Crystal record: Cu3AuN (Pm-3m)

Cu3AuN was derived from Mg3AuN (Pm-3m) by replacing Mg by Cu.

How was it computed?
We optimised the atoms and lattice with plane-wave r2SCAN in our DFT code, keeping the symmetry. For comparison we relaxed it with the hybrid HSE06 (our DFT code).

Computing times, on virtual CPUs of a shared AMD EPYC server
Method | k-points | One run
r2SCAN (our DFT code) | 9×9×9 | 19 s on 1 CPU
TM (VASP) | 9×9×9 | not given
r2SCAN+SOC (our DFT code) | 9×9×9 | 27 s on 1 CPU
HSE06 (our DFT code) | 7×7×7 | 30 s on 2 CPUs
One run is the wall time to compute the 5-atom cell from scratch, at fixed geometry with those k-points, plus any analysis of its bands, orbitals and charges, which differs between methods.

The plasma energy is the unscreened one, from the bands' slopes on the Fermi surface, which was sampled on a fine grid of its own, and not on the k-mesh. It is not the plasmon's energy, which is shifted by transitions between bands. Among metals that have been measured, Drude fits to optical data mostly come within 10% of such values for simple and noble metals. They are up to about 40% lower for transition metals and their compounds, and lower still for strongly correlated ones. Spin-orbit coupling can matter with Au: in tests on metals with 5d elements, it lowered the plasma energy by 5% typically and 17% at most. The resistivity is only the part that phonons cause in a perfect, ordered crystal, by the Boltzmann equation with harmonic phonons and no thermal expansion. In tests, half of 74 compounds measured 1.1 to 2 times r2SCAN's value, or 1.2 to 2.1 times PBEsol's, in part from their defects. A quarter measured more, carbides often several times as much, and a few about a third less than was computed. Spin-orbit coupling is left out, and can matter with Au: in tests with Ta, W, Re, Ir and Pt, leaving it out put the resistivity 4 to 36% low. HSE06 tends to make a metal's bands too wide and its moments too large, so a GGA is often nearer to measurement.

Where are the atoms?
data_Cu3AuN
_symmetry_space_group_name_H-M 'Pm-3m'
_symmetry_Int_Tables_number 221
_cell_length_a 3.913
_cell_length_b 3.913
_cell_length_c 3.913
_cell_angle_alpha 90
_cell_angle_beta 90
_cell_angle_gamma 90
loop_
_atom_site_label
_atom_site_fract_x
_atom_site_fract_y
_atom_site_fract_z
N1 0.5 0.5 0.5
Cu1 0 0.5 0.5
Au1 0 0 0

What does the calculation predict?
Property | r2SCAN | HSE06
Formation energy (eV/atom) | 0.147 | 0.227
Volume per atom (Å³) | 11.98 | 12.09
Resistivity from phonons at 300 K (mean over directions), in μΩ cm | 12.2 | n/a
Drude plasma energy (mean over directions), in eV | 4.78 | n/a

It has no band gap in r2SCAN. It has none in HSE06 either.

What is known of its stability?
At 0 K, r2SCAN finds no imaginary vibration in a supercell of 135 atoms. In r2SCAN it is unstable against its elements.